Relaxed structures: Co4PdPt3

In Co4PdPt3, every Pd atom was replaced by Ni or Cu. Each began in the structure of Co4PdPt3, and the atoms and the lattice relaxed within its symmetry.

Co4NiPt3 (Cm), held on the lattice of Co4PdPt3, spin-polarized, relaxed in PBEsol (VASP):
{"group": "Cm", "cell": {"a": 5.303, "b": 8.025, "c": 5.021, "beta": 105.33}, "sites": [["Co", "2a", 0.1422, 0, 0.1226], ["Co", "2a", 0.1711, 0.5, 0.1293], ["Co", "4b", 0.092, 0.2507, 0.8693], ["Ni", "2a", 0.2888, 0.5, 0.6568], ["Pt", "2a", 0.2895, 0, 0.6634], ["Pt", "4b", 0.4622, 0.2442, 0.3447]]}
